Relaxed structures: Co2ZrSi6

Biaxial strain was applied to Co2ZrSi6 in the (11-20) plane. Positive strain is tensile. Indices refer to the conventional cell of the ordered crystal (P-3m1). The atoms and the rest of the lattice relaxed, so that the only stress is the imposed one.

Co2ZrSi6 (P-3m1), -2% biaxial strain in the (11-20) plane, relaxed in PBE (VASP):
{"group": "C2/m", "cell": {"a": 6.262, "b": 3.757, "c": 11.021, "beta": 90.0}, "sites": [["Co", "4i", 0.1669, 0.5, 0.1442], ["Si", "4i", 0.0039, 0, 0.2292], ["Si", "4i", 0.1632, 0.5, 0.346], ["Si", "4i", 0.1705, 0.5, 0.9358], ["Zr", "2c", 0, 0, 0.5]]}

Co2ZrSi6 (P-3m1), -1% biaxial strain in the (11-20) plane, relaxed in PBE (VASP):
{"group": "C2/m", "cell": {"a": 6.326, "b": 3.723, "c": 11.134, "beta": 90.0}, "sites": [["Co", "4i", 0.1668, 0.5, 0.1443], ["Si", "4i", 0.002, 0, 0.2296], ["Si", "4i", 0.1651, 0.5, 0.3454], ["Si", "4i", 0.1686, 0.5, 0.9365], ["Zr", "2c", 0, 0, 0.5]]}

Co2ZrSi6 (P-3m1), +1% biaxial strain in the (11-20) plane, relaxed in PBE (VASP):
{"group": "C2/m", "cell": {"a": 6.453, "b": 3.657, "c": 11.359, "beta": 90.0}, "sites": [["Co", "4i", 0.1666, 0.5, 0.1443], ["Si", "4i", 0.0019, 0, 0.7698], ["Si", "4i", 0.1649, 0.5, 0.9378], ["Si", "4i", 0.1679, 0.5, 0.3442], ["Zr", "2c", 0, 0, 0.5]]}

Co2ZrSi6 (P-3m1), +2% biaxial strain in the (11-20) plane, relaxed in PBE (VASP):
{"group": "C2/m", "cell": {"a": 6.517, "b": 3.623, "c": 11.471, "beta": 90.0}, "sites": [["Co", "4i", 0.1664, 0.5, 0.1443], ["Si", "4i", 0.0043, 0, 0.7696], ["Si", "4i", 0.1631, 0.5, 0.9382], ["Si", "4i", 0.1689, 0.5, 0.3437], ["Zr", "2c", 0, 0, 0.5]]}

Co2ZrSi6 (P-3m1), +2% biaxial strain in the (11-20) plane, other dimensions held, relaxed in PBE (VASP):
{"group": "C2/m", "cell": {"a": 6.517, "b": 3.689, "c": 11.471, "beta": 90.0}, "sites": [["Co", "4i", 0.1666, 0.5, 0.1442], ["Si", "4i", 0.0021, 0, 0.7701], ["Si", "4i", 0.1649, 0.5, 0.9381], ["Si", "4i", 0.1678, 0.5, 0.3435], ["Zr", "2c", 0, 0, 0.5]]}
